Computed properties of Ba2Ag4InGe3 (P-4m2)

This crystal was modelled from Ba2Ag4InSn3 (P-4m2) by replacing Sn by Ge.

Structure relaxed by r2SCAN in our DFT code. Relaxed separately: PBEsol (our DFT code) and the machine-learned potential PET-OMAD-S.

Computing times, on virtual CPUs of a shared AMD EPYC server
Method | k-points | One run
r2SCAN (our DFT code) | 7×7×3 | 90 s on 1 CPU
PBEsol (our DFT code) | 7×7×3 | 51 s on 1 CPU
r2SCAN+rVV10+SOC (our DFT code) | 7×7×3 | 1.7 min on 2 CPUs
MS-B86bl (VASP) | 7×7×3 | not given
HSE03 (our DFT code) | 7×7×3 | 58 s on 8 CPUs
PET-OMAD-S | n/a | under 1 s on 1 CPU
One run is the wall time to compute the 10-atom cell from scratch, at fixed geometry with those k-points, plus any analysis of its bands, orbitals and charges, which differs between methods.

The density of states is a broadened average over interpolated bands, and can be 20% or more from the value at the Fermi level itself.

Formation energy (eV/atom): r2SCAN gives −0.311, PBEsol gives −0.330, PET-OMAD-S gives −0.311
Volume per atom (Å³): r2SCAN gives 23.93, PBEsol gives 23.05, PET-OMAD-S gives 23.03
Bulk modulus (GPa): r2SCAN gives 60, PBEsol gives 64, PET-OMAD-S gives 60
Density of states at E_F (states/eV per atom): r2SCAN gives 0.46, PBEsol gives 0.48
Shear modulus (GPa): r2SCAN gives 26, PBEsol gives 28, PET-OMAD-S gives 24
Debye temperature from elasticity (K): r2SCAN gives 221, PBEsol gives 226, PET-OMAD-S gives 211
Highest phonon at Γ (cm⁻¹): PBEsol gives 175, PET-OMAD-S gives 171

It has no band gap in r2SCAN. It has none in HSE03 either.

At 0 K, PBEsol finds no imaginary vibration at the zone centre.

data_Ba2Ag4InGe3
_symmetry_space_group_name_H-M 'P-4m2'
_symmetry_Int_Tables_number 115
_cell_length_a 4.621
_cell_length_b 4.621
_cell_length_c 11.21
_cell_angle_alpha 90
_cell_angle_beta 90
_cell_angle_gamma 90
loop_
_atom_site_label
_atom_site_fract_x
_atom_site_fract_y
_atom_site_fract_z
Ag1 0 0 0
Ag2 0.5 0.5 0
Ag3 0.5 0 0.3603
In1 0.5 0.5 0.5
Ge1 0 0 0.5
Ge2 0.5 0 0.1239
Ba1 0 0.5 0.2394